Relaxed structures: VCoSi

In VCoSi, every Co atom was replaced by Mo or W. Each began in the structure of VCoSi, and the atoms and the lattice relaxed within its symmetry.

VCoSi (F-43m), relaxed in PBEsol (GPAW):
{"group": "F-43m", "cell": {"a": 5.375}, "sites": [["Co", "4a", 0, 0, 0], ["Si", "4d", 0.25, 0.25, 0.75], ["V", "4c", 0.25, 0.25, 0.25]]}

VCoSi (F-43m), relaxed in PBE+rVV10L (VASP):
{"group": "F-43m", "cell": {"a": 5.405}, "sites": [["Co", "4a", 0, 0, 0], ["Si", "4d", 0.25, 0.25, 0.75], ["V", "4c", 0.25, 0.25, 0.25]]}

VMoSi (F-43m), spin-polarized, unstable to distortion according to a learned potential, relaxed in PBE+rVV10L (VASP):
{"group": "F-43m", "cell": {"a": 5.863}, "sites": [["Mo", "4a", 0, 0, 0], ["Si", "4d", 0.25, 0.25, 0.75], ["V", "4c", 0.25, 0.25, 0.25]]}

VWSi (F-43m), spin-polarized, unstable to distortion according to a learned potential, relaxed in PBE+rVV10L (VASP):
{"group": "F-43m", "cell": {"a": 5.892}, "sites": [["Si", "4d", 0.25, 0.25, 0.75], ["V", "4c", 0.25, 0.25, 0.25], ["W", "4a", 0, 0, 0]]}

VWSi (F-43m), spin-polarized, unstable to distortion according to a learned potential, relaxed in r2SCAN (VASP):
{"group": "F-43m", "cell": {"a": 5.887}, "sites": [["Si", "4d", 0.25, 0.25, 0.75], ["V", "4c", 0.25, 0.25, 0.25], ["W", "4a", 0, 0, 0]]}

VMoSi (F-43m), held on the lattice of VCoSi, spin-polarized, relaxed in PBEsol (GPAW):
{"group": "F-43m", "cell": {"a": 5.375}, "sites": [["Mo", "4a", 0, 0, 0], ["Si", "4d", 0.25, 0.25, 0.75], ["V", "4c", 0.25, 0.25, 0.25]]}

VMoSi (F-43m), held on the lattice of VCoSi, spin-polarized, relaxed in PBE+rVV10L (VASP):
{"group": "F-43m", "cell": {"a": 5.405}, "sites": [["Mo", "4a", 0, 0, 0], ["Si", "4d", 0.25, 0.25, 0.75], ["V", "4c", 0.25, 0.25, 0.25]]}
